Relaxed structures: Ca2In3As3

In Ca2In3As3, every In atom was replaced by Al or Cd. Each began in the structure of Ca2In3As3, and the atoms and the lattice relaxed within its symmetry.

Ca2Cd3As3 (P4mm), held on the lattice of Ca2In3As3, relaxed in PBEsol:
{"group": "P4mm", "cell": {"a": 4.425, "c": 9.427}, "sites": [["As", "1b", 0.5, 0.5, 0.0505], ["As", "2c", 0, 0.5, 0.73], ["Ca", "1a", 0, 0, 0.5257], ["Ca", "1a", 0, 0, 0.9552], ["Cd", "1b", 0.5, 0.5, 0.5059], ["Cd", "2c", 0, 0.5, 0.2513]]}
